Relaxed structures: InBiTe2

In InBiTe2, every In atom was replaced by Na, K or Tl. Each began in the structure of InBiTe2, and the atoms and the lattice relaxed within its symmetry.

InBiTe2 (R3m), relaxed in PBEsol (our DFT code):
{"group": "R3m", "cell": {"a": 4.381, "c": 23.889}, "sites": [["Bi", "3a", 0, 0, 0.9998], ["In", "3a", 0, 0, 0.1693], ["Te", "3a", 0, 0, 0.4109], ["Te", "3a", 0, 0, 0.5881]]}

InBiTe2 (R3m), relaxed in LDA (CP2K):
{"group": "R3m", "cell": {"a": 4.343, "c": 23.734}, "sites": [["Bi", "3a", 0, 0, 0.9997], ["In", "3a", 0, 0, 0.1691], ["Te", "3a", 0, 0, 0.4122], ["Te", "3a", 0, 0, 0.5871]]}

NaBiTe2 (R3m), relaxed in r2SCAN (our DFT code):
{"group": "R3m", "cell": {"a": 4.448, "c": 23.661}, "sites": [["Bi", "3a", 0, 0, 0.0001], ["Na", "3a", 0, 0, 0.8316], ["Te", "3a", 0, 0, 0.4108], ["Te", "3a", 0, 0, 0.5894]]}

NaBiTe2 (R3m), relaxed in PBEsol (our DFT code):
{"group": "R3m", "cell": {"a": 4.401, "c": 23.398}, "sites": [["Bi", "3a", 0, 0, 0.9999], ["Na", "3a", 0, 0, 0.1682], ["Te", "3a", 0, 0, 0.4111], ["Te", "3a", 0, 0, 0.5889]]}

NaBiTe2 (R3m), relaxed in LDA (CP2K):
{"group": "R3m", "cell": {"a": 4.377, "c": 23.191}, "sites": [["Bi", "3a", 0, 0, 0.9998], ["Na", "3a", 0, 0, 0.1686], ["Te", "3a", 0, 0, 0.4116], ["Te", "3a", 0, 0, 0.5881]]}

KBiTe2 (R3m), relaxed in r2SCAN (our DFT code):
{"group": "R3m", "cell": {"a": 4.544, "c": 25.165}, "sites": [["Bi", "3a", 0, 0, 0], ["K", "3a", 0, 0, 0.1679], ["Te", "3a", 0, 0, 0.404], ["Te", "3a", 0, 0, 0.5962]]}

KBiTe2 (R3m), relaxed in PBEsol (our DFT code):
{"group": "R3m", "cell": {"a": 4.49, "c": 24.893}, "sites": [["Bi", "3a", 0, 0, 0], ["K", "3a", 0, 0, 0.8321], ["Te", "3a", 0, 0, 0.4041], ["Te", "3a", 0, 0, 0.5957]]}

KBiTe2 (R3m), relaxed in LDA (CP2K):
{"group": "R3m", "cell": {"a": 4.459, "c": 24.496}, "sites": [["Bi", "3a", 0, 0, 0], ["K", "3a", 0, 0, 0.1679], ["Te", "3a", 0, 0, 0.4057], ["Te", "3a", 0, 0, 0.5945]]}

TlBiTe2 (R3m), relaxed in r2SCAN (our DFT code):
{"group": "R3m", "cell": {"a": 4.495, "c": 24.831}, "sites": [["Bi", "3a", 0, 0, 0], ["Te", "3a", 0, 0, 0.4047], ["Te", "3a", 0, 0, 0.5925], ["Tl", "3a", 0, 0, 0.171]]}

TlBiTe2 (R3m), relaxed in PBEsol (our DFT code):
{"group": "R3m", "cell": {"a": 4.427, "c": 24.211}, "sites": [["Bi", "3a", 0, 0, 0], ["Te", "3a", 0, 0, 0.4075], ["Te", "3a", 0, 0, 0.5912], ["Tl", "3a", 0, 0, 0.1694]]}

TlBiTe2 (R3m), relaxed in LDA (CP2K):
{"group": "R3m", "cell": {"a": 4.402, "c": 24.03}, "sites": [["Bi", "3a", 0, 0, 0.0001], ["Te", "3a", 0, 0, 0.4097], ["Te", "3a", 0, 0, 0.5919], ["Tl", "3a", 0, 0, 0.8303]]}

NaBiTe2 (R3m), held on the lattice of InBiTe2, relaxed in r2SCAN (our DFT code):
{"group": "R3m", "cell": {"a": 4.459, "c": 24.772}, "sites": [["Bi", "3a", 0, 0, 0.9999], ["Na", "3a", 0, 0, 0.1684], ["Te", "3a", 0, 0, 0.4082], ["Te", "3a", 0, 0, 0.5915]]}

NaBiTe2 (R3m), held on the lattice of InBiTe2, relaxed in PBEsol (our DFT code):
{"group": "R3m", "cell": {"a": 4.381, "c": 23.89}, "sites": [["Bi", "3a", 0, 0, 0], ["Na", "3a", 0, 0, 0.8319], ["Te", "3a", 0, 0, 0.4104], ["Te", "3a", 0, 0, 0.5896]]}

NaBiTe2 (R3m), held on the lattice of InBiTe2, relaxed in LDA (CP2K):
{"group": "R3m", "cell": {"a": 4.341, "c": 23.744}, "sites": [["Bi", "3a", 0, 0, 0.9999], ["Na", "3a", 0, 0, 0.1684], ["Te", "3a", 0, 0, 0.411], ["Te", "3a", 0, 0, 0.5888]]}
